Relaxed structures: Al3P2As

In Al3P2As, every As atom was replaced by N or Sb. Each began in the structure of Al3P2As, and the atoms and the lattice relaxed within its symmetry.

Al3P2As (Imm2), relaxed in PBEsol (VASP):
{"group": "Imm2", "cell": {"a": 3.92, "b": 11.751, "c": 5.536}, "sites": [["Al", "2a", 0, 0, 0.0113], ["Al", "4d", 0, 0.329, 0.9943], ["As", "2b", 0, 0.5, 0.2488], ["P", "4d", 0, 0.1675, 0.2506]]}

Al3P2As (Imm2), relaxed in TPSS (VASP):
{"group": "Imm2", "cell": {"a": 3.934, "b": 11.797, "c": 5.559}, "sites": [["Al", "2a", 0, 0, 0.0115], ["Al", "4d", 0, 0.329, 0.9942], ["As", "2b", 0, 0.5, 0.249], ["P", "4d", 0, 0.1675, 0.2505]]}

Al3P2As (Imm2), relaxed in LDA (CP2K):
{"group": "Imm2", "cell": {"a": 3.888, "b": 11.658, "c": 5.492}, "sites": [["Al", "2a", 0, 0, 0.0108], ["Al", "4d", 0, 0.3292, 0.9946], ["As", "2b", 0, 0.5, 0.2491], ["P", "4d", 0, 0.1675, 0.2505]]}

Al3P2N (Imm2), relaxed in TPSS (VASP):
{"group": "Imm2", "cell": {"a": 3.609, "b": 10.951, "c": 5.045}, "sites": [["Al", "2a", 0, 0, 0.94], ["Al", "4d", 0, 0.3566, 0.0341], ["N", "2b", 0, 0.5, 0.2499], ["P", "4d", 0, 0.1629, 0.2459]]}

Al3P2Sb (Imm2), relaxed in PBEsol (VASP):
{"group": "Imm2", "cell": {"a": 4.026, "b": 12.075, "c": 5.689}, "sites": [["Al", "2a", 0, 0, 0.0386], ["Al", "4d", 0, 0.3196, 0.9813], ["P", "4d", 0, 0.1698, 0.2512], ["Sb", "2b", 0, 0.5, 0.2465]]}

Al3P2Sb (Imm2), relaxed in TPSS (VASP):
{"group": "Imm2", "cell": {"a": 4.042, "b": 12.13, "c": 5.717}, "sites": [["Al", "2a", 0, 0, 0.0388], ["Al", "4d", 0, 0.3195, 0.9813], ["P", "4d", 0, 0.1698, 0.2509], ["Sb", "2b", 0, 0.5, 0.2468]]}

Al3P2Sb (Imm2), held on the lattice of Al3P2As, relaxed in PBEsol (VASP):
{"group": "Imm2", "cell": {"a": 3.92, "b": 11.751, "c": 5.536}, "sites": [["Al", "2a", 0, 0, 0.9602], ["Al", "4d", 0, 0.3189, 0.0196], ["P", "4d", 0, 0.1698, 0.7476], ["Sb", "2b", 0, 0.5, 0.7554]]}

Al3P2Sb (Imm2), held on the lattice of Al3P2As, relaxed in TPSS (VASP):
{"group": "Imm2", "cell": {"a": 3.934, "b": 11.797, "c": 5.559}, "sites": [["Al", "2a", 0, 0, 0.0403], ["Al", "4d", 0, 0.3189, 0.9803], ["P", "4d", 0, 0.1699, 0.2521], ["Sb", "2b", 0, 0.5, 0.245]]}

Al3P2Sb (Imm2), held on the lattice of Al3P2As, relaxed in LDA (CP2K):
{"group": "Imm2", "cell": {"a": 3.888, "b": 11.658, "c": 5.492}, "sites": [["Al", "2a", 0, 0, 0.0377], ["Al", "4d", 0, 0.3196, 0.9814], ["P", "4d", 0, 0.1696, 0.252], ["Sb", "2b", 0, 0.5, 0.2454]]}
